Relaxed structures: TiTa3Mo4

The amount of Hf in TiTa3Mo4 was varied, by putting it in place of one Mo atom (site 4 of 4) in cells of 32, 16 and 8 atoms. In each cell the atoms and the lattice relaxed.

Hf substituting for Mo (site 4 of 4) in TiTa3Mo4 (Cmm2), 6.25% Hf, relaxed in PBEsol (VASP):
32
Lattice="3.1925 4.6075 0 -3.1925 4.6075 0 3.1925 0 17.7935" pbc="T T T"
Mo 1.596 2.301 0.038
Mo 1.596 6.914 0.038
Mo 0 2.304 2.189
Hf -1.596 4.608 2.175
Mo 1.596 4.608 2.193
Mo 0 6.911 2.189
Ta 1.596 2.295 4.47
Ta 0.036 4.608 4.525
Ta 3.156 4.608 4.525
Ta 1.596 6.92 4.47
Mo 0 2.304 6.697
Mo -1.596 4.608 6.702
Mo 1.596 4.608 6.702
Mo 0 6.911 6.697
Ti 1.596 2.305 8.807
Ti -0.027 4.608 8.794
Ti 3.219 4.608 8.794
Ti 1.596 6.91 8.807
Ta 3.193 2.304 11.15
Ta 1.596 4.608 11.141
Ta 4.789 4.608 11.147
Ta 3.193 6.911 11.15
Mo 1.596 2.3 13.353
Mo 0 4.608 13.35
Mo 3.192 4.608 13.35
Mo 1.596 6.915 13.353
Ta 3.193 2.304 15.577
Ta 1.596 4.608 15.575
Ta 4.789 4.608 15.592
Ta 3.193 6.911 15.577
Mo 3.219 4.608 17.784
Mo 6.358 4.608 17.784

Hf substituting for Mo (site 4 of 4) in TiTa3Mo4 (Cmm2), 12.5% Hf, relaxed in PBEsol (VASP):
16
Lattice="3.1988 0 0 0 -4.635 0 -1.5994 2.3175 -17.8279" pbc="T T T"
Mo 0 0 -17.815
Hf 0 -2.317 -15.65
Mo 1.599 0 -15.652
Ta 0 0 -13.34
Ta 1.599 -2.317 -13.193
Mo 0 -2.317 -11.077
Mo 1.599 0 -11.091
Ti 1.599 -2.317 -9.013
Ti 0 0 -8.977
Ta 0 -2.317 -6.652
Ta 1.599 0 -6.651
Mo 1.599 -2.317 -4.463
Mo 0 0 -4.47
Ta 0 -2.317 -2.254
Ta 1.599 0 -2.24
Mo 0 0 -0.086

Hf substituting for Mo (site 4 of 4) in TiTa3Mo4 (Cmm2), 25% Hf, relaxed in PBEsol (VASP):
8
Lattice="1.6053 -2.3584 0 1.6053 2.3584 0 0 0 17.8352" pbc="T T T"
Hf 1.605 0 2.154
Ta 0 0 4.671
Mo 1.605 0 6.802
Ti 0 0 8.856
Ta 1.605 0 11.188
Mo 0 0 13.341
Ta 1.605 0 15.54
Mo 0 0 17.706
